Relaxed structures: K2CdN12

One point defect at a time was put into K2CdN12: N vacancy (site 4 of 6); N vacancy (site 5 of 6); Cd interstitial. The perfect cell has 45 atoms. Its lattice was held, and the atoms relaxed.

K2CdN12 (C2/m), relaxed in PBEsol:
{"group": "C2/m", "cell": {"a": 15.155, "b": 3.757, "c": 8.947, "beta": 97.19}, "sites": [["Cd", "2a", 0, 0, 0], ["K", "4i", 0.1421, 0.5, 0.6933], ["N", "4i", 0.0063, 0, 0.7489], ["N", "4i", 0.0537, 0, 0.3508], ["N", "4i", 0.0994, 0.5, 0.0188], ["N", "4i", 0.1103, 0, 0.4521], ["N", "4i", 0.1718, 0.5, 0.0898], ["N", "4i", 0.2426, 0.5, 0.1568]]}

A neutral N vacancy (site 4 of 6) in K2CdN12 (C2/m), 45-atom cell, spin-polarized, relaxed in PBEsol:
44
Lattice="-0.8928 0 8.9021 7.575 -5.636 -0.1936 7.575 5.636 -0.1936" pbc="T T T"
Cd 7.58 -5.593 -0.194
Cd 7.623 -1.879 -0.189
Cd 7.58 1.836 -0.194
N 9.107 -3.772 -0.063
N 9.107 0.015 -0.063
N 9.002 3.757 -0.048
N 10.124 0.022 0.568
N 2.457 -1.879 0.757
N 2.549 1.856 0.762
N 11.124 0.024 1.159
N 3.467 -1.879 1.339
N 3.549 1.855 1.353
N 14.728 -0.055 1.877
N 7.379 -1.879 2.07
N 7.153 1.934 2.071
K 5.167 -3.725 2.608
K 5.167 -0.032 2.608
K 5.004 3.757 2.772
N 8.214 -1.879 2.92
N 7.999 1.906 2.914
N 0.424 -0.028 3.107
N 8.998 -1.879 3.786
N 8.801 1.88 3.762
N 1.226 -0.001 3.956
N 12.799 0.04 4.633
N 5.625 -1.879 4.738
N 5.224 1.839 4.826
N 13.656 0.061 5.43
N 6.387 -1.879 5.62
N 6.081 1.818 5.623
K 9.248 -3.801 5.884
K 9.248 0.043 5.884
K 9.011 3.757 5.944
N 6.973 -5.556 6.413
N 6.973 1.799 6.413
N 7.2 -1.879 6.493
N 10.724 1.939 7.23
N 3.149 -0.061 7.424
N 11.706 -1.879 7.465
N 4.165 -3.687 7.989
N 4.165 -0.071 7.989
N 5.142 3.757 8.202
N 5.2 -3.685 8.589
N 5.2 -0.072 8.589

A neutral N vacancy (site 5 of 6) in K2CdN12 (C2/m), 45-atom cell, spin-polarized, relaxed in PBEsol:
44
Lattice="-0.8928 0 8.9021 7.575 -5.636 -0.1936 7.575 5.636 -0.1936" pbc="T T T"
N 9.083 -3.774 -0.073
N 9.083 0.016 -0.073
N 8.978 3.757 -0.061
N 10.102 0.024 0.556
N 10.007 3.757 0.552
N 2.527 1.854 0.749
N 11.103 0.027 1.145
N 3.44 -1.879 1.329
N 3.527 1.852 1.338
N 14.701 -0.057 1.864
N 7.359 -1.879 2.059
N 7.126 1.936 2.057
K 5.145 -3.724 2.596
K 5.145 -0.033 2.596
K 4.974 3.757 2.764
N 8.197 -1.879 2.905
N 7.972 1.907 2.9
N 0.397 -0.029 3.094
N 8.774 1.879 3.749
N 8.986 -1.879 3.768
N 1.199 -0.001 3.942
N 12.773 0.043 4.622
N 5.605 -1.879 4.727
N 5.198 1.836 4.816
N 13.631 0.063 5.418
N 6.369 -1.879 5.607
N 6.056 1.815 5.612
K 9.23 -3.801 5.868
K 9.23 0.044 5.868
K 8.986 3.757 5.932
N 6.949 -5.554 6.4
N 6.949 1.797 6.4
N 7.185 -1.879 6.48
N 10.701 1.942 7.218
N 11.684 -1.879 7.446
N 3.126 -0.063 7.412
N 4.142 -3.684 7.976
N 4.142 -0.073 7.976
N 5.117 3.757 8.188
N 5.177 -3.684 8.575
N 5.177 -0.074 8.575
Cd 6.662 -5.593 8.695
Cd 6.709 -1.879 8.699
Cd 6.662 1.836 8.695

A neutral Cd interstitial in K2CdN12 (C2/m), 45-atom cell, relaxed in PBEsol:
46
Lattice="-0.8928 0 8.9021 7.575 -5.636 -0.1936 7.575 5.636 -0.1936" pbc="T T T"
Cd 7.546 -1.829 -0.113
N 5.972 -0.055 -0.109
Cd 7.418 1.896 -0.132
N 9.045 -3.62 0.011
N 9.004 0.063 -0.023
N 8.944 3.679 -0.037
N 10.139 -3.613 0.494
N 10.002 3.69 0.517
N 10.048 0.05 0.567
N 11.068 0.032 1.119
N 3.637 2.02 1.136
N 3.463 -1.917 1.238
N 7.39 -5.523 2.023
N 7.196 -1.797 2.127
N 7.173 1.812 2.13
K 5.223 -3.686 2.393
K 4.929 0.052 2.638
K 5.305 3.77 2.564
N 0.774 0.18 2.921
N 8.067 1.783 2.918
N 7.989 -1.739 3.014
N 1.692 0.246 3.639
N 8.912 1.749 3.72
N 8.727 -1.679 3.915
N 5.186 -1.983 4.776
N 4.786 1.94 4.838
N 7.016 4.203 4.843
Cd 11.81 0.116 4.949
K 2.385 -1.85 5.411
K 9.433 -3.634 5.749
N 5.966 -1.924 5.652
N 5.568 1.789 5.697
N 7.18 4.998 5.679
K 8.678 0.156 6.094
N 6.787 -1.869 6.503
N 6.397 1.62 6.528
N -0.232 0.223 6.686
N 10.746 1.897 7.134
N 10.702 -1.619 7.207
N 3.245 -0.021 7.313
N 11.701 -1.688 7.8
N 11.727 1.905 7.763
N 4.156 -0.044 8.033
Cd 6.744 -5.57 8.638
N 5.163 -3.745 8.593
N 5.158 3.898 8.595
